Crystal record: CrNiPd6 (P4/mmm)

CrNiPd6 was built from CrPtPd6 (P4/mmm) by replacing Pt by Ir, then replacing Ir by Ni.

Our DFT code relaxed the cell in PBEsol, with our DFT code's soft PAW datasets, plane waves to 420 eV, Gaussian smearing of 0.1 eV. That geometry also served for r2SCAN (VASP). A copy was also relaxed with the hybrid HSE06 (our DFT code) and the machine-learned potential MACE-MPA-0.

Computing times, on virtual CPUs of a shared Intel Xeon server
Method | k-points | One run
PBEsol (our DFT code) | 6×6×9 | 2.2 min on 1 CPU
r2SCAN (VASP) | 6×6×9 | not given
HSE06 (our DFT code) | 5×5×7 | 86 s on 8 CPUs
MACE-MPA-0 | n/a | under 1 s on 1 CPU
PBEsol+DMFT (w2dynamics) | 10×8×8 | not given
One run is the wall time to compute the 8-atom cell from scratch, at fixed geometry with those k-points, plus any analysis of its bands, orbitals and charges, which differs between methods. DMFT's k-points and times are for primitive cells, which can have fewer atoms, and one run covers its bands and all the iterations of its loop.

HSE06 tends to make a metal's bands too wide and its moments too large, so a GGA is often nearer to measurement. The density of states is a broadened average over interpolated bands, and can be 20% or more from the value at the Fermi level itself. Bulk CrNiPd6 was computed with parallel spins. At its relaxed geometry under PBEsol, the lower of two antiparallel starts ends about 55 meV per magnetic atom lower, so the moment, gap and stability given are not the ground state's. A review of the runs doubts the spin moment per atom from r2SCAN (VASP) and HSE06 (our DFT code), as the run may have ended in a false, metastable or unconverged electronic or spin state.

Formation energy (eV/atom): MACE-MPA-0 gives −0.025
Spin moment per atom (μB): HSE06 gives 0.75, r2SCAN gives 0.63
Volume per atom (Å³): MACE-MPA-0 gives 14.73
Bulk modulus (GPa): MACE-MPA-0 gives 155
Density of states at E_F (states/eV per atom): HSE06 gives 0.78, r2SCAN gives 1.46

Dynamical mean-field theory (PBEsol+DMFT in w2dynamics; U = 4.5 eV and J = 0.7 eV on Cr d; U = 8.5 eV and J = 0.93 eV on Ni d; U = 5.1 eV and J = 0.7 eV on Pd d) describes the paramagnet at 600 K. Such results depend on U and J. The paramagnet is a metal whose carriers scatter off the localised d electrons of Cr, so no mass enhancement is given. It has unscreened d moments of up to 4.1 μB.

At 0 K, PBEsol finds no imaginary vibration at the zone centre.

The crystal is tetragonal (P4/mmm). Its primitive cell in fractional coordinates:
a, b, c = 5.389, 5.389, 3.813 Å; α, β, γ = 90°, 90°, 90°
Cr 0 0 0
Pd 0 0.5 0
Pd 0.5 0 0
Pd 0.2503 0.2503 0.5
Pd 0.7497 0.7497 0.5
Pd 0.7497 0.2503 0.5
Pd 0.2503 0.7497 0.5
Ni 0.5 0.5 0